Relaxed structures: MgCd2SeTe2

In MgCd2SeTe2, a fraction x of the Se atoms was replaced by S. Every composition used one cell of 12 atoms with 2 of these sites, and the atoms and the lattice relaxed.

MgCd2SeTe2 (C2), relaxed in MS1 (VASP):
{"group": "C2", "cell": {"a": 7.624, "b": 4.503, "c": 10.183, "beta": 90.02}, "sites": [["Cd", "4c", 0.2488, 0.7507, 0.6565], ["Mg", "2a", 0, 0.4993, 0], ["Se", "2b", 0, 0.4988, 0.5], ["Te", "4c", 0.2499, 0.7502, 0.1707]]}

MgCd2SeTe2 (C2), relaxed in PBEsol0+SOC (our DFT code):
{"group": "C2", "cell": {"a": 7.462, "b": 4.429, "c": 10.125, "beta": 90.22}, "sites": [["Cd", "4c", 0.2493, 0.7527, 0.6554], ["Mg", "2a", 0, 0.4912, 0], ["Se", "2b", 0, 0.5002, 0.5], ["Te", "4c", 0.2477, 0.7517, 0.172]]}

Mg2Cd4SeSTe4 (C2), relaxed in r2SCAN (our DFT code):
{"group": "C2", "cell": {"a": 21.684, "b": 4.487, "c": 7.459, "beta": 110.08}, "sites": [["Cd", "4c", 0.0761, 0.5079, 0.3197], ["Cd", "4c", 0.0761, 0.9936, 0.8335], ["Mg", "4c", 0.2493, 0.2479, 0.7493], ["S", "2a", 0, 0.7499, 0], ["Se", "2b", 0, 0.2497, 0.5], ["Te", "4c", 0.1634, 0.496, 0.9158], ["Te", "4c", 0.1634, 0.0048, 0.4099]]}

Mg2Cd4SeSTe4 (C2), relaxed in MS1 (VASP):
{"group": "C2", "cell": {"a": 21.588, "b": 4.499, "c": 7.527, "beta": 110.38}, "sites": [["Cd", "4c", 0.0767, 0.5036, 0.3176], ["Cd", "4c", 0.0767, 0.9942, 0.8312], ["Mg", "4c", 0.2491, 0.2508, 0.7491], ["S", "2a", 0, 0.7516, 0], ["Se", "2b", 0, 0.252, 0.5], ["Te", "4c", 0.1635, 0.0028, 0.4108], ["Te", "4c", 0.1635, 0.4969, 0.9167]]}

Mg2Cd4SeSTe4 (C2), relaxed in PBEsol0+SOC (our DFT code):
{"group": "C2", "cell": {"a": 21.419, "b": 4.423, "c": 7.375, "beta": 110.08}, "sites": [["Cd", "4c", 0.0758, 0.0083, 0.8192], ["Cd", "4c", 0.0758, 0.4931, 0.3328], ["Mg", "4c", 0.2493, 0.7475, 0.2493], ["S", "2b", 0, 0.2502, 0.5], ["Se", "2a", 0, 0.75, 0], ["Te", "4c", 0.1628, 0.9954, 0.4152], ["Te", "4c", 0.1628, 0.5055, 0.909]]}

MgCd2STe2 (C2), relaxed in r2SCAN (our DFT code):
{"group": "C2", "cell": {"a": 7.37, "b": 4.481, "c": 10.115, "beta": 90.0}, "sites": [["Cd", "4c", 0.25, 0.7501, 0.6485], ["Mg", "2a", 0, 0.4998, 0], ["S", "2b", 0, 0.5, 0.5], ["Te", "4c", 0.2499, 0.75, 0.1756]]}

MgCd2STe2 (C2), relaxed in PBEsol0+SOC (our DFT code):
{"group": "C2", "cell": {"a": 7.281, "b": 4.417, "c": 9.997, "beta": 90.09}, "sites": [["Cd", "4c", 0.2498, 0.7511, 0.6479], ["Mg", "2a", 0, 0.4961, 0], ["S", "2b", 0, 0.5003, 0.5], ["Te", "4c", 0.2489, 0.7507, 0.177]]}
